Relaxed structures: SiO2

Biaxial strain was applied to SiO2 in the (001) plane. Positive strain is tensile. The atoms and the rest of the lattice relaxed, so that the only stress is the imposed one.

SiO2 (P21/c), -1% biaxial strain in the (001) plane, relaxed in PBEsol:
{"group": "P2_1/c", "cell": {"a": 13.824, "b": 4.982, "c": 17.436, "beta": 105.77}, "sites": [["O", "4e", 0.0144, 0.2272, 0.2321], ["O", "4e", 0.0721, 0.661, 0.6513], ["O", "4e", 0.1182, 0.0661, 0.8713], ["O", "4e", 0.2074, 0.6055, 0.0945], ["O", "4e", 0.2364, 0.107, 0.1479], ["O", "4e", 0.2424, 0.0405, 0.3649], ["O", "4e", 0.2483, 0.2285, 0.003], ["O", "4e", 0.2493, 0.7062, 0.2488], ["O", "4e", 0.3111, 0.5417, 0.397], ["O", "4e", 0.389, 0.1126, 0.6287], ["O", "4e", 0.4183, 0.5999, 0.846], ["O", "4e", 0.4941, 0.7477, 0.7265], ["Si", "4e", 0.0115, 0.0714, 0.8045], ["Si", "4e", 0.1912, 0.6836, 0.6605], ["Si", "4e", 0.2305, 0.1807, 0.9091], ["Si", "4e", 0.2703, 0.1687, 0.5934], ["Si", "4e", 0.3054, 0.7004, 0.8393], ["Si", "4e", 0.4924, 0.0559, 0.6961]]}

SiO2 (P21/c), -2% biaxial strain in the (001) plane, relaxed in PBEsol (doubtful):
{"group": "P2_1/c", "cell": {"a": 13.685, "b": 4.931, "c": 17.615, "beta": 106.48}, "sites": [["O", "4e", 0.003, 0.2306, 0.727], ["O", "4e", 0.0762, 0.6116, 0.6534], ["O", "4e", 0.1185, 0.0735, 0.8703], ["O", "4e", 0.1888, 0.5607, 0.097], ["O", "4e", 0.242, 0.0281, 0.362], ["O", "4e", 0.2494, 0.6896, 0.2479], ["O", "4e", 0.2514, 0.2457, 0.0003], ["O", "4e", 0.2548, 0.0607, 0.142], ["O", "4e", 0.3146, 0.5286, 0.396], ["O", "4e", 0.3838, 0.0625, 0.6282], ["O", "4e", 0.4212, 0.6116, 0.8446], ["O", "4e", 0.4944, 0.2261, 0.7723], ["Si", "4e", 0.0105, 0.0416, 0.8038], ["Si", "4e", 0.1919, 0.6973, 0.6599], ["Si", "4e", 0.2319, 0.1928, 0.9073], ["Si", "4e", 0.2694, 0.1756, 0.5917], ["Si", "4e", 0.3073, 0.7135, 0.8377], ["Si", "4e", 0.4907, 0.0365, 0.6963]]}

SiO2 (P21/c), -3% biaxial strain in the (001) plane, relaxed in PBEsol:
{"group": "P2_1/c", "cell": {"a": 13.546, "b": 4.881, "c": 17.642, "beta": 106.64}, "sites": [["O", "4e", 0.0035, 0.2065, 0.726], ["O", "4e", 0.0777, 0.5965, 0.6544], ["O", "4e", 0.1186, 0.0563, 0.8711], ["O", "4e", 0.1841, 0.5529, 0.0974], ["O", "4e", 0.2387, 0.0343, 0.3591], ["O", "4e", 0.2505, 0.6863, 0.248], ["O", "4e", 0.252, 0.2495, 0.4995], ["O", "4e", 0.2592, 0.0528, 0.1406], ["O", "4e", 0.3169, 0.5345, 0.3971], ["O", "4e", 0.3822, 0.0454, 0.628], ["O", "4e", 0.4215, 0.5976, 0.8445], ["O", "4e", 0.494, 0.2028, 0.7734], ["Si", "4e", 0.0102, 0.0218, 0.8038], ["Si", "4e", 0.1924, 0.6985, 0.6599], ["Si", "4e", 0.2319, 0.1871, 0.907], ["Si", "4e", 0.269, 0.1749, 0.591], ["Si", "4e", 0.3073, 0.7083, 0.8373], ["Si", "4e", 0.4901, 0.0174, 0.6963]]}

SiO2 (P21/c), -3% biaxial strain in the (001) plane, other dimensions held, relaxed in PBEsol:
{"group": "P2_1/c", "cell": {"a": 13.545, "b": 4.881, "c": 17.401, "beta": 105.26}, "sites": [["O", "4e", 0.018, 0.2371, 0.7306], ["O", "4e", 0.0708, 0.6478, 0.6507], ["O", "4e", 0.12, 0.0324, 0.8725], ["O", "4e", 0.2063, 0.6155, 0.0917], ["O", "4e", 0.232, 0.0363, 0.3645], ["O", "4e", 0.2418, 0.117, 0.1515], ["O", "4e", 0.2483, 0.7007, 0.2481], ["O", "4e", 0.2499, 0.221, 0.0038], ["O", "4e", 0.3167, 0.5386, 0.396], ["O", "4e", 0.3927, 0.0929, 0.6271], ["O", "4e", 0.4127, 0.5618, 0.8444], ["O", "4e", 0.4912, 0.7045, 0.7238], ["Si", "4e", 0.0125, 0.0417, 0.8048], ["Si", "4e", 0.1918, 0.6773, 0.6605], ["Si", "4e", 0.2302, 0.174, 0.9095], ["Si", "4e", 0.2728, 0.1613, 0.5929], ["Si", "4e", 0.3024, 0.6953, 0.8382], ["Si", "4e", 0.4942, 0.0209, 0.6961]]}
